Relaxed structures: TiCu

Biaxial strain was applied to TiCu in the (110) plane. Positive strain is tensile. The atoms and the rest of the lattice relaxed, so that the only stress is the imposed one.

TiCu (P4/nmm), -1.2% biaxial strain in the (110) plane, relaxed in PBEsol (our DFT code):
{"group": "Cmme", "cell": {"a": 4.301, "b": 4.391, "c": 5.765}, "sites": [["Cu", "4g", 0, 0.25, 0.1101], ["Ti", "4g", 0, 0.25, 0.6451]]}

TiCu (P4/nmm), -1.2% biaxial strain in the (110) plane, relaxed in PBE (GPAW):
{"group": "Cmme", "cell": {"a": 4.368, "b": 4.457, "c": 5.859}, "sites": [["Cu", "4g", 0, 0.25, 0.1111], ["Ti", "4g", 0, 0.25, 0.6442]]}

TiCu (P4/nmm), -1.2% biaxial strain in the (110) plane, relaxed in r2SCAN (our DFT code):
{"group": "Cmme", "cell": {"a": 4.331, "b": 4.42, "c": 5.801}, "sites": [["Cu", "4g", 0, 0.25, 0.1096], ["Ti", "4g", 0, 0.25, 0.6457]]}

TiCu (P4/nmm), -2.4% biaxial strain in the (110) plane, relaxed in PBEsol (our DFT code):
{"group": "Cmme", "cell": {"a": 4.248, "b": 4.427, "c": 5.695}, "sites": [["Cu", "4g", 0, 0.25, 0.1106], ["Ti", "4g", 0, 0.25, 0.645]]}

TiCu (P4/nmm), -2.4% biaxial strain in the (110) plane, relaxed in PBE (GPAW):
{"group": "Cmme", "cell": {"a": 4.315, "b": 4.493, "c": 5.788}, "sites": [["Cu", "4g", 0, 0.25, 0.1116], ["Ti", "4g", 0, 0.25, 0.6441]]}

TiCu (P4/nmm), -2.4% biaxial strain in the (110) plane, relaxed in r2SCAN (our DFT code):
{"group": "Cmme", "cell": {"a": 4.278, "b": 4.454, "c": 5.73}, "sites": [["Cu", "4g", 0, 0.25, 0.1101], ["Ti", "4g", 0, 0.25, 0.6457]]}

TiCu (P4/nmm), -3.6% biaxial strain in the (110) plane, relaxed in PBEsol (our DFT code):
{"group": "Cmme", "cell": {"a": 4.196, "b": 4.46, "c": 5.625}, "sites": [["Cu", "4g", 0, 0.25, 0.1112], ["Ti", "4g", 0, 0.25, 0.6448]]}

TiCu (P4/nmm), -3.6% biaxial strain in the (110) plane, relaxed in PBE (GPAW):
{"group": "Cmme", "cell": {"a": 4.262, "b": 4.526, "c": 5.717}, "sites": [["Cu", "4g", 0, 0.25, 0.1121], ["Ti", "4g", 0, 0.25, 0.644]]}

TiCu (P4/nmm), -3.6% biaxial strain in the (110) plane, relaxed in r2SCAN (our DFT code):
{"group": "Cmme", "cell": {"a": 4.225, "b": 4.486, "c": 5.66}, "sites": [["Cu", "4g", 0, 0.25, 0.1106], ["Ti", "4g", 0, 0.25, 0.6455]]}

TiCu (P4/nmm), -3.6% biaxial strain in the (110) plane, other dimensions held, relaxed in PBEsol (our DFT code):
{"group": "Cmme", "cell": {"a": 4.196, "b": 4.353, "c": 5.625}, "sites": [["Cu", "4g", 0, 0.25, 0.1107], ["Ti", "4g", 0, 0.25, 0.6445]]}

TiCu (P4/nmm), -3.6% biaxial strain in the (110) plane, other dimensions held, relaxed in PBE (GPAW):
{"group": "Cmme", "cell": {"a": 4.262, "b": 4.421, "c": 5.717}, "sites": [["Cu", "4g", 0, 0.25, 0.1115], ["Ti", "4g", 0, 0.25, 0.6439]]}

TiCu (P4/nmm), -3.6% biaxial strain in the (110) plane, other dimensions held, relaxed in r2SCAN (our DFT code):
{"group": "Cmme", "cell": {"a": 4.225, "b": 4.383, "c": 5.66}, "sites": [["Cu", "4g", 0, 0.25, 0.1101], ["Ti", "4g", 0, 0.25, 0.6453]]}
